Crystal record: Ga2AlInAs2Sb2 (C2/m)

Ga2AlInAs2Sb2 was derived from GaAlPSb (P2/m; itself made from GaP by substitution) by replacing P by As, then replacing 50% of the Al by In in an ordered pattern.

How was it computed?
Structure relaxed by r2SCAN in the program VASP. Relaxed separately: PBEsol (GPAW) and the machine-learned potential PET-OMAD-S.

Computing times, on virtual CPUs of a shared Intel Xeon server
Method | k-points | One run
r2SCAN (VASP) | 5×5×5 | not given
r2SCAN (GPAW) | 5×5×5 | 15 min on 8 CPUs
PBEsol (GPAW) | 5×5×5 | 7.1 min on 8 CPUs
OFR2 (VASP) | 5×5×5 | not given
HSE06 (VASP) | 3×3×3 | not given
PET-OMAD-S | n/a | under 1 s on 1 CPU
One run is the wall time to compute the 16-atom cell from scratch, at fixed geometry with those k-points, plus any analysis of its bands, orbitals and charges, which differs between methods.

Where are the atoms?
The crystal is monoclinic (C2/m). Its primitive cell in POSCAR format:
Ga2AlInAs2Sb2
1.0
0 -8.5211 0
7.4123 -4.2606 0.0289
-2.4434 4.2606 7.0484
Al In As Ga Sb
2 2 4 4 4
Direct
0.9397 0.4133 0.2927
0.5603 0.5867 0.7073
0.4563 0.4234 0.3361
0.0437 0.5766 0.6639
0.0636 0.0572 0.1843
0.5656 0.0481 0.1793
0.9344 0.9519 0.8207
0.4364 0.9428 0.8157
0.4368 0.9501 0.3188
0.932 0.9501 0.3188
0.0632 0.0499 0.6812
0.568 0.0499 0.6812
0.5656 0.5706 0.1957
0.0595 0.5706 0.1957
0.9344 0.4294 0.8043
0.4405 0.4294 0.8043

What does the calculation predict?
Property | Method and value
Formation energy (eV/atom) | r2SCAN gives −0.129, PBEsol gives −0.020, PET-OMAD-S gives −0.026
Volume per atom (Å³) | r2SCAN gives 27.86, PBEsol gives 27.53, PET-OMAD-S gives 27.53
Bulk modulus (GPa) | PET-OMAD-S gives 47

It has no band gap in r2SCAN.

What is known of its stability?
At 0 K, PET-OMAD-S finds no imaginary vibration at the zone centre. Its r2SCAN energy of mixing from GaAlAsSb and GaInAsSb in the P2/m structure is −3 meV/atom.